Relaxed structures: YAlO3

In YAlO3 at 4.5 GPa, every Al atom was replaced by In or Lu. Each began in the structure of YAlO3, and the atoms and the lattice relaxed at 4.5 GPa within its symmetry.

YInO3 (R-3), at 4.5 GPa, relaxed in PBEsol (VASP):
{"group": "R-3", "cell": {"a": 5.6, "c": 14.535}, "sites": [["In", "6c", 0, 0, 0.3557], ["O", "18f", 0.0115, 0.2999, 0.2506], ["Y", "6c", 0, 0, 0.1385]]}

YLuO3 (R-3), at 4.5 GPa, relaxed in PBEsol (VASP):
{"group": "R-3", "cell": {"a": 5.623, "c": 14.57}, "sites": [["Lu", "6c", 0, 0, 0.3563], ["O", "18f", 0.0089, 0.2963, 0.2511], ["Y", "6c", 0, 0, 0.1387]]}
